Relaxed structures: Sc2YAlN4

In Sc2YAlN4 at 5 GPa, every N atom was replaced by P, As or Sb. Each began in the structure of Sc2YAlN4, and the atoms and the lattice relaxed at 5 GPa within its symmetry.

Sc2YAlN4 (Pmmm), at 5 GPa, relaxed in SCAN (VASP):
{"group": "Pmmm", "cell": {"a": 3.125, "b": 4.575, "c": 6.288}, "sites": [["Al", "1h", 0.5, 0.5, 0.5], ["N", "1b", 0.5, 0, 0], ["N", "1d", 0.5, 0, 0.5], ["N", "2r", 0, 0.5, 0.2802], ["Sc", "2q", 0, 0, 0.2616], ["Y", "1f", 0.5, 0.5, 0]]}

Sc2YAlP4 (Pmmm), at 5 GPa, relaxed in PBEsol (VASP):
{"group": "Pmmm", "cell": {"a": 3.676, "b": 5.303, "c": 7.307}, "sites": [["Al", "1h", 0.5, 0.5, 0.5], ["P", "1b", 0.5, 0, 0], ["P", "1d", 0.5, 0, 0.5], ["P", "2r", 0, 0.5, 0.2758], ["Sc", "2q", 0, 0, 0.2532], ["Y", "1f", 0.5, 0.5, 0]]}

Sc2YAlAs4 (Pmmm), at 5 GPa, relaxed in PBEsol (VASP):
{"group": "Pmmm", "cell": {"a": 3.786, "b": 5.453, "c": 7.548}, "sites": [["Al", "1h", 0.5, 0.5, 0.5], ["As", "1b", 0.5, 0, 0], ["As", "1d", 0.5, 0, 0.5], ["As", "2r", 0, 0.5, 0.274], ["Sc", "2q", 0, 0, 0.2522], ["Y", "1f", 0.5, 0.5, 0]]}

Sc2YAlSb4 (Pmmm), at 5 GPa, relaxed in PBEsol (VASP):
{"group": "Pmmm", "cell": {"a": 4.009, "b": 5.796, "c": 8.184}, "sites": [["Al", "1h", 0.5, 0.5, 0.5], ["Sb", "1b", 0.5, 0, 0], ["Sb", "1d", 0.5, 0, 0.5], ["Sb", "2r", 0, 0.5, 0.2715], ["Sc", "2q", 0, 0, 0.249], ["Y", "1f", 0.5, 0.5, 0]]}

Sc2YAlSb4 (Pmmm), at 5 GPa, relaxed in SCAN (VASP):
{"group": "Pmmm", "cell": {"a": 4.043, "b": 5.847, "c": 8.209}, "sites": [["Al", "1h", 0.5, 0.5, 0.5], ["Sb", "1b", 0.5, 0, 0], ["Sb", "1d", 0.5, 0, 0.5], ["Sb", "2r", 0, 0.5, 0.2731], ["Sc", "2q", 0, 0, 0.2499], ["Y", "1f", 0.5, 0.5, 0]]}
